Relaxed structures: HfZrC2

In HfZrC2, one C atom in 14 was replaced by B, N or O. All runs used one cell of 28 atoms, in which the atoms and the lattice relaxed.

N substituting for C in HfZrC2 (R-3m), 1 in 14, relaxed in PBEsol (VASP):
{"group": "R3", "cell": {"a": 8.666, "c": 16.036}, "sites": [["C", "3a", 0, 0, 0.2487], ["C", "9b", 0.0465, 0.2372, 0.9153], ["C", "9b", 0.0487, 0.2394, 0.4177], ["C", "9b", 0.1426, 0.7154, 0.7514], ["C", "9b", 0.1428, 0.7134, 0.2489], ["Hf", "3a", 0, 0, 0.5003], ["Hf", "9b", 0.0473, 0.2378, 0.1666], ["Hf", "9b", 0.1429, 0.7143, 0.5], ["N", "3a", 0, 0, 0.7521], ["Zr", "3a", 0, 0, 0.9997], ["Zr", "9b", 0.0478, 0.2385, 0.6665], ["Zr", "9b", 0.1428, 0.7138, 0]]}

O substituting for C in HfZrC2 (R-3m), 1 in 14, relaxed in PBEsol (VASP):
{"group": "R3", "cell": {"a": 8.665, "c": 16.064}, "sites": [["C", "3a", 0, 0, 0.2487], ["C", "9b", 0.045, 0.2366, 0.9152], ["C", "9b", 0.0498, 0.2406, 0.4175], ["C", "9b", 0.1421, 0.7121, 0.2488], ["C", "9b", 0.1426, 0.7166, 0.7515], ["Hf", "3a", 0, 0, 0.5006], ["Hf", "9b", 0.0459, 0.2367, 0.1664], ["Hf", "9b", 0.139, 0.7152, 0.5012], ["O", "3a", 0, 0, 0.753], ["Zr", "3a", 0, 0, 0.9994], ["Zr", "9b", 0.0489, 0.2434, 0.6652], ["Zr", "9b", 0.1424, 0.7122, 0.0003]]}
